Relaxed structures: Co3O4

One point defect at a time was put into Co3O4: O interstitial; Li interstitial. The perfect cell has 28 atoms. Its lattice was held, and the atoms relaxed.

Co3O4 (Fd-3m), spin-polarized, relaxed in PBEsol:
{"group": "Fd-3m", "origin": 2, "cell": {"a": 7.975}, "sites": [["Co", "8a", 0.125, 0.125, 0.125], ["Co", "16d", 0, 0, 0.5], ["O", "32e", 0.0124, 0.0124, 0.7376]]}

A neutral O interstitial in Co3O4 (Fd-3m), 28-atom cell, spin-polarized, relaxed in PBEsol:
29
Lattice="-2.8196 2.8196 3.9875 2.8196 -2.8196 3.9875 5.6392 5.6392 0" pbc="T T T"
O 1.231 1.317 0.065
Co 3.151 4.275 1.348
O -0.035 0.149 1.902
O 2.758 0.06 1.994
Co 1.407 1.388 1.96
O 2.849 2.617 2.119
O 2.823 5.887 2.18
Co 5.534 4.221 2.964
O 4.296 0.825 3.613
Co 2.779 -0.117 3.897
O 1.627 1.394 3.862
O 4.078 7.083 3.909
Co 8.412 2.814 3.994
Co 2.823 2.9 3.994
O 1.483 4.277 3.976
Co 2.778 5.698 4.011
O 1.447 -1.436 4.093
O 4.044 4.342 4.109
O 4.363 1.957 4.393
Co 0.037 1.349 4.9
O 2.828 -0.151 5.816
O 2.79 2.981 5.819
Co 1.36 4.142 5.866
O 2.735 5.484 5.883
Co 1.392 -1.372 5.993
Co 4.181 4.267 6
O 5.607 5.525 6.091
Co 2.751 1.406 6.883
O 4.33 4.256 7.89

A neutral O interstitial in Co3O4 (Fd-3m), 28-atom cell, spin-polarized, relaxed in r2SCAN (doubtful):
29
Lattice="-2.8432 2.8432 4.0209 2.8432 -2.8432 4.0209 5.6865 5.6865 0" pbc="T T T"
Co 3.106 4.306 1.281
O -0.074 0.111 1.907
O 2.789 0.081 2.029
Co 1.418 1.391 1.965
O 2.902 2.675 2.173
O 2.847 5.931 2.195
Co 5.612 4.24 3.023
O 4.326 0.85 3.656
Co 2.817 -0.119 3.931
O 4.102 7.135 3.929
O 4.078 -1.523 3.995
O 1.672 1.413 3.993
Co 8.488 2.829 4.016
Co 2.839 2.938 4.048
O 1.503 4.327 4.033
Co 2.803 5.747 4.04
O 1.488 -1.455 4.138
O 4.065 4.381 4.147
O 4.334 1.992 4.433
Co 0.029 1.366 4.953
O 2.859 -0.18 5.844
O 2.811 3.035 5.872
Co 1.383 4.194 5.935
O 2.767 5.524 5.931
Co 1.4 -1.398 6.043
Co 4.221 4.304 6.045
O 5.654 5.551 6.145
Co 2.801 1.413 6.912
O 4.381 4.288 7.94

A neutral Li interstitial in Co3O4 (Fd-3m), 28-atom cell, spin-polarized, relaxed in PBEsol:
29
Lattice="-2.8196 2.8196 3.9875 2.8196 -2.8196 3.9875 5.6392 5.6392 0" pbc="T T T"
Co 2.941 4.386 1.228
O -0.009 0.122 1.871
Co 1.412 1.38 1.947
Co 4.228 1.42 2.021
O 2.83 0.15 2.06
O 2.813 2.695 2.073
Co 0.254 3.969 2.852
Co 5.588 4.248 3.003
Li 5.222 0.033 3.848
Co 2.802 -0.033 3.928
O 1.546 1.395 3.856
O 4.1 1.434 3.948
O 1.508 7.068 3.942
O 4.1 7.069 3.883
O 4.145 -1.461 4.008
O 1.529 -1.431 4.044
Co 2.815 2.823 4.022
O 4.071 4.248 4.129
O 1.549 4.272 4.134
Co 2.817 5.676 4.052
Co 0.01 1.418 4.963
O 2.781 -0.24 5.759
O 2.826 2.913 5.941
O 2.794 5.516 5.926
Co 7.027 4.221 5.958
Co 4.194 4.264 6.024
O 5.626 5.517 6.069
O 5.58 3.058 6.18
Co 0.005 0.001 7.954
